Relaxed structures: Sc6Sn2Si

Films of Sc6Sn2Si with (10-10) faces were cut to different thicknesses. Each has the bulk's composition, and bare surfaces. Indices refer to the conventional cell of the ordered crystal (P-62m). The in-plane lattice was held at the bulk's, and all atoms relaxed.

Sc6Sn2Si (P-62m), relaxed in PBEsol:
{"group": "P-62m", "cell": {"a": 7.664, "c": 3.85}, "sites": [["Sc", "3f", 0, 0.7476, 0], ["Sc", "3g", 0, 0.3886, 0.5], ["Si", "1b", 0, 0, 0.5], ["Sn", "2c", "1/3", "2/3", 0]]}

The (10-10) surface of Sc6Sn2Si (P-62m), 6.6 Å film, relaxed in r2SCAN:
9
Lattice="7.7181 0 0 0 3.9172 0 0 0 18.1592" pbc="T T F"
Sc 5.563 1.959 6.687
Sn 0.026 0 6.819
Sc 2.884 0 7.376
Sc 5.699 0 9.08
Sc 0.664 1.959 9.08
Si 3.704 1.959 9.08
Sc 2.884 0 10.783
Sn 0.026 0 11.34
Sc 5.563 1.959 11.472

The (10-10) surface of Sc6Sn2Si (P-62m), 6.6 Å film, relaxed in PBEsol:
9
Lattice="7.6641 0 0 0 3.8496 0 0 0 18.1592" pbc="T T F"
Sc 5.455 1.925 6.678
Sn 0.004 0 6.812
Sc 2.854 0 7.393
Sc 5.718 0 9.08
Sc 0.733 1.925 9.08
Si 3.746 1.925 9.08
Sc 2.854 0 10.766
Sn 0.004 0 11.347
Sc 5.455 1.925 11.481

The (10-10) surface of Sc6Sn2Si (P-62m), 13.3 Å film, relaxed in r2SCAN:
18
Lattice="7.7181 0 0 0 3.9172 0 0 0 24.7969" pbc="T T F"
Sc 5.64 1.959 6.668
Sn 0.088 0 6.906
Sc 2.968 0 7.274
Si 3.79 1.959 9.03
Sc 5.721 0 9.075
Sc 0.758 1.959 9.116
Sc 2.832 0 10.689
Sn 7.642 0 11.316
Sc 5.293 1.959 11.676
Sc 1.434 1.959 13.121
Sn 3.783 0 13.481
Sc 6.691 0 14.108
Sc 1.862 0 15.722
Sc 4.617 1.959 15.681
Si 7.649 1.959 15.767
Sc 6.827 0 17.523
Sn 3.947 0 17.89
Sc 1.781 1.959 18.129

The (10-10) surface of Sc6Sn2Si (P-62m), 13.3 Å film, relaxed in PBEsol:
18
Lattice="7.6641 0 0 0 3.8496 0 0 0 24.7969" pbc="T T F"
Sc 5.533 1.925 6.684
Sn 0.058 0 6.91
Sc 2.929 0 7.321
Sc 5.703 0 9.095
Sc 0.786 1.925 9.117
Si 3.784 1.925 9.053
Sc 2.824 0 10.707
Sn 7.603 0 11.315
Sc 5.268 1.925 11.684
Sc 1.436 1.925 13.112
Sn 3.771 0 13.482
Sc 6.656 0 14.09
Sc 1.871 0 15.702
Sc 4.618 1.925 15.68
Si 7.616 1.925 15.743
Sc 6.761 0 17.476
Sn 3.89 0 17.887
Sc 1.701 1.925 18.113

The (10-10) surface of Sc6Sn2Si (P-62m), 19.9 Å film, relaxed in r2SCAN:
27
Lattice="7.7181 0 0 0 3.9172 0 0 0 31.4345" pbc="T T F"
Sc 5.656 1.959 6.643
Sn 0.108 0 6.869
Sc 2.989 0 7.252
Si 3.814 1.959 9.009
Sc 5.749 0 9.051
Sc 0.785 1.959 9.077
Sc 2.862 0 10.678
Sn 7.682 0 11.278
Sc 5.319 1.959 11.64
Sc 1.447 1.959 13.117
Sn 3.801 0 13.479
Sc 6.693 0 14.04
Sc 1.895 0 15.717
Sc 4.676 1.959 15.717
Si 7.671 1.959 15.717
Sc 6.693 0 17.395
Sn 3.801 0 17.956
Sc 1.447 1.959 18.317
Sc 5.319 1.959 19.795
Sn 7.682 0 20.157
Sc 2.862 0 20.757
Sc 5.749 0 22.384
Sc 0.785 1.959 22.357
Si 3.814 1.959 22.426
Sc 2.989 0 24.183
Sn 0.108 0 24.566
Sc 5.656 1.959 24.792

The (10-10) surface of Sc6Sn2Si (P-62m), 19.9 Å film, relaxed in PBEsol:
27
Lattice="7.6641 0 0 0 3.8496 0 0 0 31.4345" pbc="T T F"
Sc 5.552 1.925 6.685
Sn 0.078 0 6.902
Sc 2.949 0 7.323
Sc 5.73 0 9.095
Sc 0.81 1.925 9.105
Si 3.807 1.925 9.056
Sc 2.849 0 10.715
Sn 7.637 0 11.305
Sc 5.288 1.925 11.68
Sc 1.447 1.925 13.135
Sn 3.779 0 13.496
Sc 6.649 0 14.047
Sc 1.889 0 15.717
Sc 4.637 1.925 15.717
Si 7.62 1.925 15.717
Sc 6.649 0 17.388
Sn 3.779 0 17.938
Sc 1.447 1.925 18.3
Sc 5.288 1.925 19.755
Sn 7.637 0 20.129
Sc 2.849 0 20.72
Sc 5.73 0 22.339
Sc 0.81 1.925 22.33
Si 3.807 1.925 22.379
Sc 2.949 0 24.111
Sn 0.078 0 24.533
Sc 5.552 1.925 24.749
